Relaxed structures: Cu2Ga2S3Te

In Cu2Ga2S3Te, every Cu atom was replaced by Li or Au. Each began in the structure of Cu2Ga2S3Te, and the atoms and the lattice relaxed within its symmetry.

Cu2Ga2S3Te (C2), relaxed in PBEsol (VASP):
{"group": "C2", "cell": {"a": 12.096, "b": 5.446, "c": 5.468, "beta": 116.27}, "sites": [["Cu", "4c", 0.1385, 0.9992, 0.8623], ["Ga", "4c", 0.1302, 0.5422, 0.3964], ["S", "2b", 0, 0.7836, 0.5], ["S", "4c", 0.2499, 0.2764, 0.7503], ["Te", "2a", 0, 0.2553, 0]]}

Cu2Ga2S3Te (C2), relaxed in PBEsol+D3(BJ) (GPAW):
{"group": "C2", "cell": {"a": 12.034, "b": 5.412, "c": 5.429, "beta": 116.29}, "sites": [["Cu", "4c", 0.1386, 0.9997, 0.8624], ["Ga", "4c", 0.1297, 0.5414, 0.3945], ["S", "2b", 0, 0.7863, 0.5], ["S", "4c", 0.2498, 0.2767, 0.7528], ["Te", "2a", 0, 0.2527, 0]]}

Cu2Ga2S3Te (C2), relaxed in LDA (SIESTA):
{"group": "C2", "cell": {"a": 12.072, "b": 5.415, "c": 5.441, "beta": 116.25}, "sites": [["Cu", "4c", 0.1396, 0.9973, 0.8618], ["Ga", "4c", 0.13, 0.543, 0.3966], ["S", "2b", 0, 0.786, 0.5], ["S", "4c", 0.2498, 0.2764, 0.7514], ["Te", "2a", 0, 0.2552, 0]]}

Li2Ga2S3Te (C2), relaxed in PBEsol+D3(BJ) (GPAW):
{"group": "C2", "cell": {"a": 11.782, "b": 5.583, "c": 5.812, "beta": 117.32}, "sites": [["Ga", "4c", 0.1266, 0.5397, 0.3873], ["Li", "4c", 0.1481, 0.9922, 0.867], ["S", "2b", 0, 0.7741, 0.5], ["S", "4c", 0.2495, 0.2858, 0.723], ["Te", "2a", 0, 0.2649, 0]]}

Li2Ga2S3Te (C2), relaxed in r2SCAN (VASP):
{"group": "C2", "cell": {"a": 11.917, "b": 5.691, "c": 5.884, "beta": 117.35}, "sites": [["Ga", "4c", 0.1285, 0.5402, 0.392], ["Li", "4c", 0.1459, 0.9936, 0.8693], ["S", "2b", 0, 0.764, 0.5], ["S", "4c", 0.2491, 0.2831, 0.7159], ["Te", "2a", 0, 0.2768, 0]]}

Li2Ga2S3Te (C2), relaxed in HSE06 (VASP):
{"group": "C2", "cell": {"a": 11.945, "b": 5.687, "c": 5.872, "beta": 117.23}, "sites": [["Ga", "4c", 0.129, 0.5398, 0.3921], ["Li", "4c", 0.1435, 0.9944, 0.865], ["S", "2b", 0, 0.7623, 0.5], ["S", "4c", 0.2496, 0.2836, 0.717], ["Te", "2a", 0, 0.2766, 0]]}

Li2Ga2S3Te (C2), relaxed in LDA (SIESTA):
{"group": "C2", "cell": {"a": 11.841, "b": 5.57, "c": 5.796, "beta": 117.02}, "sites": [["Ga", "4c", 0.1274, 0.5401, 0.3899], ["Li", "4c", 0.146, 0.9931, 0.8665], ["S", "2b", 0, 0.7729, 0.5], ["S", "4c", 0.2494, 0.2844, 0.7226], ["Te", "2a", 0, 0.2666, 0]]}

Au2Ga2S3Te (C2), unstable to distortion according to a learned potential, relaxed in PBEsol+D3(BJ) (GPAW):
{"group": "C2", "cell": {"a": 11.923, "b": 5.747, "c": 5.817, "beta": 118.22}, "sites": [["Au", "4c", 0.1222, 0.0352, 0.7486], ["Ga", "4c", 0.1373, 0.5181, 0.3766], ["S", "2b", 0, 0.7092, 0.5], ["S", "4c", 0.229, 0.8096, 0.251], ["Te", "2a", 0, 0.2398, 0]]}

Au2Ga2S3Te (C2), unstable to distortion according to a learned potential, relaxed in r2SCAN (VASP):
{"group": "C2", "cell": {"a": 12.183, "b": 5.775, "c": 6.016, "beta": 117.23}, "sites": [["Au", "4c", 0.1152, 0.04, 0.7425], ["Ga", "4c", 0.135, 0.5179, 0.3813], ["S", "2b", 0, 0.711, 0.5], ["S", "4c", 0.2362, 0.7976, 0.2763], ["Te", "2a", 0, 0.2526, 0]]}

Au2Ga2S3Te (C2), unstable to distortion according to a learned potential, relaxed in HSE06 (VASP):
{"group": "C2", "cell": {"a": 12.216, "b": 5.767, "c": 6.057, "beta": 117.09}, "sites": [["Au", "4c", 0.1118, 0.0425, 0.7531], ["Ga", "4c", 0.1349, 0.5178, 0.3851], ["S", "2b", 0, 0.7125, 0.5], ["S", "4c", 0.2385, 0.7918, 0.2817], ["Te", "2a", 0, 0.2579, 0]]}

Au2Ga2S3Te (C2), unstable to distortion according to a learned potential, relaxed in LDA (SIESTA):
{"group": "C2", "cell": {"a": 12.027, "b": 5.738, "c": 5.838, "beta": 118.23}, "sites": [["Au", "4c", 0.1236, 0.0333, 0.7446], ["Ga", "4c", 0.1374, 0.5199, 0.3779], ["S", "2b", 0, 0.7086, 0.5], ["S", "4c", 0.2297, 0.8091, 0.2537], ["Te", "2a", 0, 0.2414, 0]]}
